Relaxed structures: LiBeP

In LiBeP, every P atom was replaced by As or Sb. Each began in the structure of LiBeP, and the atoms and the lattice relaxed within its symmetry.

LiBeP (P4/nmm), relaxed in LDA (ABINIT):
{"group": "P4/nmm", "origin": 2, "cell": {"a": 3.545, "c": 5.874}, "sites": [["Be", "2a", 0.25, 0.75, 0], ["Li", "2c", 0.25, 0.25, 0.6487], ["P", "2c", 0.25, 0.25, 0.2206]]}

LiBeP (P4/nmm), relaxed in rSCAN (GPAW):
{"group": "P4/nmm", "origin": 2, "cell": {"a": 3.613, "c": 6.011}, "sites": [["Be", "2a", 0.25, 0.75, 0], ["Li", "2c", 0.25, 0.25, 0.6458], ["P", "2c", 0.25, 0.25, 0.2166]]}

LiBeAs (P4/nmm), relaxed in LDA (ABINIT):
{"group": "P4/nmm", "origin": 2, "cell": {"a": 3.672, "c": 6.055}, "sites": [["As", "2c", 0.25, 0.25, 0.2261], ["Be", "2a", 0.25, 0.75, 0], ["Li", "2c", 0.25, 0.25, 0.6532]]}

LiBeAs (P4/nmm), relaxed in rSCAN (GPAW):
{"group": "P4/nmm", "origin": 2, "cell": {"a": 3.745, "c": 6.207}, "sites": [["As", "2c", 0.25, 0.25, 0.222], ["Be", "2a", 0.25, 0.75, 0], ["Li", "2c", 0.25, 0.25, 0.6503]]}

LiBeSb (P4/nmm), relaxed in LDA (ABINIT):
{"group": "P4/nmm", "origin": 2, "cell": {"a": 3.978, "c": 6.403}, "sites": [["Be", "2a", 0.25, 0.75, 0], ["Li", "2c", 0.25, 0.25, 0.6715], ["Sb", "2c", 0.25, 0.25, 0.2368]]}

LiBeSb (P4/nmm), relaxed in rSCAN (GPAW):
{"group": "P4/nmm", "origin": 2, "cell": {"a": 4.058, "c": 6.619}, "sites": [["Be", "2a", 0.25, 0.75, 0], ["Li", "2c", 0.25, 0.25, 0.6636], ["Sb", "2c", 0.25, 0.25, 0.2304]]}

LiBeAs (P4/nmm), held on the lattice of LiBeP, relaxed in PBEsol (VASP):
{"group": "P4/nmm", "origin": 2, "cell": {"a": 3.584, "c": 5.958}, "sites": [["As", "2c", 0.25, 0.25, 0.2339], ["Be", "2a", 0.25, 0.75, 0], ["Li", "2c", 0.25, 0.25, 0.6565]]}

LiBeAs (P4/nmm), held on the lattice of LiBeP, relaxed in LDA (ABINIT):
{"group": "P4/nmm", "origin": 2, "cell": {"a": 3.545, "c": 5.874}, "sites": [["As", "2c", 0.25, 0.25, 0.2343], ["Be", "2a", 0.25, 0.75, 0], ["Li", "2c", 0.25, 0.25, 0.6562]]}

LiBeAs (P4/nmm), held on the lattice of LiBeP, relaxed in rSCAN (GPAW):
{"group": "P4/nmm", "origin": 2, "cell": {"a": 3.614, "c": 6.012}, "sites": [["As", "2c", 0.25, 0.25, 0.23], ["Be", "2a", 0.25, 0.75, 0], ["Li", "2c", 0.25, 0.25, 0.6527]]}
